Relaxed structures: LuVO4

In LuVO4, one Lu atom in 6 was replaced by La, Er or Pb. All runs used one cell of 36 atoms, in which the atoms and the lattice relaxed.

LuVO4 (I41/amd), relaxed in PBEsol (our DFT code):
{"group": "I4_1/amd", "origin": 2, "cell": {"a": 7.007, "c": 6.176}, "sites": [["Lu", "4b", 0, 0.25, 0.375], ["O", "16h", 0, 0.0626, 0.6987], ["V", "4a", 0, 0.25, 0.875]]}

LuVO4 (I41/amd), relaxed in optB88-vdW (CP2K):
{"group": "I4_1/amd", "origin": 2, "cell": {"a": 7.045, "c": 6.251}, "sites": [["Lu", "4b", 0, 0.25, 0.375], ["O", "16h", 0, 0.0625, 0.6989], ["V", "4a", 0, 0.25, 0.875]]}

La substituting for Lu in LuVO4 (I41/amd), 1 in 6, relaxed in PBEsol (our DFT code):
{"group": "I-4m2", "cell": {"a": 7.082, "c": 18.674}, "sites": [["La", "2d", 0, 0.5, 0.75], ["Lu", "2b", 0, 0, 0.5], ["Lu", "4e", 0, 0, 0.1651], ["Lu", "4f", 0, 0.5, 0.0847], ["O", "8i", 0, 0.177, 0.7273], ["O", "8i", 0, 0.1866, 0.0584], ["O", "8i", 0, 0.1867, 0.3918], ["O", "8i", 0, 0.3105, 0.8647], ["O", "8i", 0, 0.3127, 0.5213], ["O", "8i", 0, 0.314, 0.1914], ["V", "2a", 0, 0, 0], ["V", "2c", 0, 0.5, 0.25], ["V", "4e", 0, 0, 0.3338], ["V", "4f", 0, 0.5, 0.5787]]}

La substituting for Lu in LuVO4 (I41/amd), 1 in 6, relaxed in r2SCAN (our DFT code):
{"group": "I-4m2", "cell": {"a": 7.096, "c": 18.797}, "sites": [["La", "2d", 0, 0.5, 0.75], ["Lu", "2b", 0, 0, 0.5], ["Lu", "4e", 0, 0, 0.165], ["Lu", "4f", 0, 0.5, 0.0847], ["O", "8i", 0, 0.1763, 0.7268], ["O", "8i", 0, 0.186, 0.0581], ["O", "8i", 0, 0.1862, 0.3916], ["O", "8i", 0, 0.3107, 0.8651], ["O", "8i", 0, 0.3133, 0.5216], ["O", "8i", 0, 0.3145, 0.1917], ["V", "2a", 0, 0, 0], ["V", "2c", 0, 0.5, 0.25], ["V", "4e", 0, 0, 0.334], ["V", "4f", 0, 0.5, 0.5786]]}

La substituting for Lu in LuVO4 (I41/amd), 1 in 6, relaxed in HSE06 (our DFT code):
{"group": "I-4m2", "cell": {"a": 7.114, "c": 18.77}, "sites": [["La", "2d", 0, 0.5, 0.75], ["Lu", "2b", 0, 0, 0.5], ["Lu", "4e", 0, 0, 0.1651], ["Lu", "4f", 0, 0.5, 0.0846], ["O", "8i", 0, 0.1759, 0.7262], ["O", "8i", 0, 0.1842, 0.0578], ["O", "8i", 0, 0.1845, 0.3912], ["O", "8i", 0, 0.3129, 0.865], ["O", "8i", 0, 0.315, 0.5221], ["O", "8i", 0, 0.3162, 0.1921], ["V", "2a", 0, 0, 0], ["V", "2c", 0, 0.5, 0.25], ["V", "4e", 0, 0, 0.3339], ["V", "4f", 0, 0.5, 0.5789]]}

Er substituting for Lu in LuVO4 (I41/amd), 1 in 6, spin-polarized, relaxed in PBEsol (our DFT code):
{"group": "I-4m2", "cell": {"a": 7.019, "c": 18.541}, "sites": [["Er", "2d", 0, 0.5, 0.75], ["Lu", "2b", 0, 0, 0.5], ["Lu", "4e", 0, 0, 0.1664], ["Lu", "4f", 0, 0.5, 0.0836], ["O", "8i", 0, 0.1856, 0.7261], ["O", "8i", 0, 0.1872, 0.3919], ["O", "8i", 0, 0.1873, 0.0587], ["O", "8i", 0, 0.3122, 0.859], ["O", "8i", 0, 0.3126, 0.524], ["O", "8i", 0, 0.3128, 0.1912], ["V", "2a", 0, 0, 0], ["V", "2c", 0, 0.5, 0.25], ["V", "4e", 0, 0, 0.3331], ["V", "4f", 0, 0.5, 0.5826]]}

Er substituting for Lu in LuVO4 (I41/amd), 1 in 6, spin-polarized, relaxed in HSE06 (our DFT code):
{"group": "I-4m2", "cell": {"a": 7.048, "c": 18.647}, "sites": [["Er", "2d", 0, 0.5, 0.75], ["Lu", "2b", 0, 0, 0.5], ["Lu", "4e", 0, 0, 0.1664], ["Lu", "4f", 0, 0.5, 0.0836], ["O", "8i", 0, 0.1837, 0.7252], ["O", "8i", 0, 0.1851, 0.3913], ["O", "8i", 0, 0.1852, 0.058], ["O", "8i", 0, 0.3144, 0.8596], ["O", "8i", 0, 0.3147, 0.5248], ["O", "8i", 0, 0.3149, 0.192], ["V", "2a", 0, 0, 0], ["V", "2c", 0, 0.5, 0.25], ["V", "4e", 0, 0, 0.3333], ["V", "4f", 0, 0.5, 0.5826]]}

Pb substituting for Lu in LuVO4 (I41/amd), 1 in 6, relaxed in PBEsol (our DFT code):
{"group": "I-4m2", "cell": {"a": 7.039, "c": 18.67}, "sites": [["Lu", "2b", 0, 0, 0.5], ["Lu", "4e", 0, 0, 0.1649], ["Lu", "4f", 0, 0.5, 0.0844], ["O", "8i", 0, 0.1793, 0.7285], ["O", "8i", 0, 0.1864, 0.3916], ["O", "8i", 0, 0.1875, 0.0582], ["O", "8i", 0, 0.3084, 0.8638], ["O", "8i", 0, 0.3123, 0.5221], ["O", "8i", 0, 0.3137, 0.1912], ["Pb", "2d", 0, 0.5, 0.75], ["V", "2a", 0, 0, 0], ["V", "2c", 0, 0.5, 0.25], ["V", "4e", 0, 0, 0.3334], ["V", "4f", 0, 0.5, 0.58]]}

Pb substituting for Lu in LuVO4 (I41/amd), 1 in 6, relaxed in r2SCAN (our DFT code):
{"group": "I-4m2", "cell": {"a": 7.046, "c": 18.783}, "sites": [["Lu", "2b", 0, 0, 0.5], ["Lu", "4e", 0, 0, 0.165], ["Lu", "4f", 0, 0.5, 0.0843], ["O", "8i", 0, 0.1795, 0.728], ["O", "8i", 0, 0.186, 0.3912], ["O", "8i", 0, 0.187, 0.058], ["O", "8i", 0, 0.3092, 0.8637], ["O", "8i", 0, 0.3128, 0.5225], ["O", "8i", 0, 0.3141, 0.1915], ["Pb", "2d", 0, 0.5, 0.75], ["V", "2a", 0, 0, 0], ["V", "2c", 0, 0.5, 0.25], ["V", "4e", 0, 0, 0.3334], ["V", "4f", 0, 0.5, 0.5802]]}

Pb substituting for Lu in LuVO4 (I41/amd), 1 in 6, relaxed in optB88-vdW (CP2K):
{"group": "I-4m2", "cell": {"a": 7.084, "c": 18.93}, "sites": [["Lu", "2b", 0, 0, 0.5], ["Lu", "4e", 0, 0, 0.1646], ["Lu", "4f", 0, 0.5, 0.0847], ["O", "8i", 0, 0.1781, 0.7285], ["O", "8i", 0, 0.1866, 0.3914], ["O", "8i", 0, 0.1879, 0.058], ["O", "8i", 0, 0.307, 0.8653], ["O", "8i", 0, 0.3119, 0.5219], ["O", "8i", 0, 0.3137, 0.1912], ["Pb", "2d", 0, 0.5, 0.75], ["V", "2a", 0, 0, 0], ["V", "2c", 0, 0.5, 0.25], ["V", "4e", 0, 0, 0.3335], ["V", "4f", 0, 0.5, 0.5795]]}
